Relaxed structures: Si3N4

The amount of C in Si3N4 was varied, by putting it in place of one N atom in cells of 56, 28 and 14 atoms. In each cell the atoms and the lattice relaxed.

C substituting for N in Si3N4 (I-43d), 3.12% C, spin-polarized, relaxed in PBE (Quantum ESPRESSO):
{"group": "R3", "cell": {"a": 9.222, "c": 22.417}, "sites": [["C", "3a", 0, 0, 0.1112], ["N", "3a", 0, 0, 0.2307], ["N", "3a", 0, 0, 0.3566], ["N", "3a", 0, 0, 0.4838], ["N", "3a", 0, 0, 0.6089], ["N", "3a", 0, 0, 0.735], ["N", "3a", 0, 0, 0.8612], ["N", "3a", 0, 0, 0.9877], ["N", "9b", 0.1416, 0.7929, 0.8392], ["N", "9b", 0.1442, 0.3506, 0.7137], ["N", "9b", 0.1451, 0.3546, 0.4639], ["N", "9b", 0.1459, 0.3546, 0.9632], ["N", "9b", 0.1461, 0.3545, 0.2131], ["N", "9b", 0.1462, 0.7868, 0.088], ["N", "9b", 0.1464, 0.7917, 0.3383], ["N", "9b", 0.1469, 0.7929, 0.5893], ["Si", "9b", 0.16, 0.7084, 0.7712], ["Si", "9b", 0.1649, 0.4572, 0.6468], ["Si", "9b", 0.1653, 0.4563, 0.8948], ["Si", "9b", 0.1663, 0.7066, 0.02], ["Si", "9b", 0.1668, 0.7079, 0.2706], ["Si", "9b", 0.1672, 0.4593, 0.1453], ["Si", "9b", 0.1679, 0.4588, 0.3959], ["Si", "9b", 0.1695, 0.7111, 0.5217]]}

C substituting for N in Si3N4 (I-43d), 6.25% C, spin-polarized, relaxed in PBE (Quantum ESPRESSO):
{"group": "R3", "cell": {"a": 9.264, "c": 11.174}, "sites": [["C", "3a", 0, 0, 0.7791], ["N", "3a", 0, 0, 0.0253], ["N", "3a", 0, 0, 0.2831], ["N", "3a", 0, 0, 0.5375], ["N", "9b", 0.1422, 0.3492, 0.3223], ["N", "9b", 0.1444, 0.7936, 0.5736], ["N", "9b", 0.1453, 0.7903, 0.0729], ["N", "9b", 0.1474, 0.3594, 0.8224], ["Si", "9b", 0.1601, 0.4521, 0.458], ["Si", "9b", 0.1655, 0.7073, 0.7074], ["Si", "9b", 0.1666, 0.7097, 0.2102], ["Si", "9b", 0.1692, 0.4599, 0.9583]]}

C substituting for N in Si3N4 (I-43d), 12.5% C, spin-polarized, relaxed in PBE (Quantum ESPRESSO):
{"group": "R3", "cell": {"a": 9.353, "c": 5.547}, "sites": [["C", "3a", 0, 0, 0.0627], ["N", "3a", 0, 0, 0.5616], ["N", "9b", 0.0178, 0.4769, 0.9802], ["N", "9b", 0.0209, 0.544, 0.4769], ["Si", "9b", 0.0422, 0.8295, 0.083], ["Si", "9b", 0.0422, 0.2102, 0.5851]]}
